Relaxed structures: Ga3As2Sb

Films of Ga3As2Sb with (100) faces were cut to different thicknesses. Each has the bulk's composition, and bare surfaces. Indices refer to the conventional cell of the ordered crystal (C2). On the cubic axes of the simpler crystal in which As and Sb aren't told apart, (100) is of the type {110}. The in-plane lattice was held at the bulk's, and all atoms relaxed.

Ga3As2Sb (C2), relaxed in PBEsol (VASP):
{"group": "C2", "cell": {"a": 12.978, "b": 5.799, "c": 8.235, "beta": 108.38}, "sites": [["As", "4c", 0.0015, 0.0843, 0.7592], ["As", "4c", 0.1653, 0.5848, 0.0775], ["Ga", "2a", 0, 0.3414, 0], ["Ga", "2b", 0, 0.3017, 0.5], ["Ga", "4c", 0.1576, 0.829, 0.3161], ["Ga", "4c", 0.1668, 0.8483, 0.8441], ["Sb", "4c", 0.1666, 0.582, 0.5865]]}

The (100) surface of Ga3As2Sb (C2), 6.2 Å film, relaxed in PBEsol (VASP):
12
Lattice="5.7994 0 0 0 8.2354 0 0 0 17.1222" pbc="T T F"
Sb 0.435 2.069 6.143
As 0.472 6.187 6.353
Ga 1.739 4.202 6.951
Ga 1.739 8.172 6.951
Ga 5.005 2.07 8.561
As 3.6 4.167 8.561
Ga 5.122 6.187 8.561
As 3.6 8.208 8.561
Ga 1.739 4.203 10.171
Ga 1.739 8.173 10.171
As 0.472 6.188 10.769
Sb 0.435 2.07 10.979

The (100) surface of Ga3As2Sb (C2), 12.4 Å film, relaxed in PBEsol (VASP):
24
Lattice="5.7994 0 0 0 8.2354 0 0 0 23.3013" pbc="T T F"
Sb 0.415 2.065 6.128
As 0.402 6.193 6.39
Ga 1.612 4.211 7.062
Ga 1.637 8.164 7.056
Ga 4.805 2.084 8.398
Ga 4.975 6.173 8.531
As 3.491 4.179 8.601
As 3.51 8.197 8.595
Sb 0.544 2.099 10.544
As 0.585 6.151 10.591
Ga 2.009 8.159 10.573
Ga 2.112 4.207 10.653
Ga 5.012 6.12 12.648
Ga 4.909 2.168 12.729
As 3.485 4.176 12.71
Sb 3.444 8.228 12.757
As 0.611 2.13 14.707
As 0.591 6.148 14.7
Ga 2.075 4.154 14.77
Ga 1.905 0.007 14.903
Ga 4.537 2.163 16.245
Ga 4.512 6.116 16.239
As 3.302 4.134 16.911
Sb 3.315 0.027 17.173

The (100) surface of Ga3As2Sb (C2), 18.5 Å film, relaxed in PBEsol (VASP):
36
Lattice="5.7994 0 0 0 8.2354 0 0 0 29.4805" pbc="T T F"
Sb 0.38 2.071 6.143
As 0.37 6.186 6.404
Ga 1.588 4.21 7.076
Ga 1.603 8.164 7.051
Ga 4.784 2.086 8.422
Ga 4.948 6.171 8.55
As 3.465 4.178 8.617
As 3.485 8.197 8.573
Ga 1.983 8.158 10.543
Sb 0.513 2.096 10.579
As 0.551 6.155 10.614
Ga 2.07 4.209 10.656
As 3.455 4.181 12.709
Ga 4.989 6.107 12.689
Sb 3.437 8.225 12.708
Ga 4.867 2.181 12.765
Ga 1.793 0.022 14.74
As 0.542 2.154 14.738
Ga 2.038 4.14 14.74
As 0.542 6.125 14.742
Ga 4.867 6.098 16.715
Sb 3.437 0.055 16.772
Ga 4.989 2.172 16.792
As 3.455 4.099 16.772
Ga 2.07 4.07 18.824
Ga 1.983 0.122 18.938
As 0.551 2.124 18.866
Sb 0.513 6.183 18.902
As 3.485 0.082 20.907
Ga 4.948 2.108 20.931
As 3.465 4.101 20.863
Ga 4.784 6.193 21.058
Ga 1.603 0.115 22.43
Ga 1.588 4.069 22.405
As 0.37 2.093 23.077
Sb 0.38 6.208 23.338
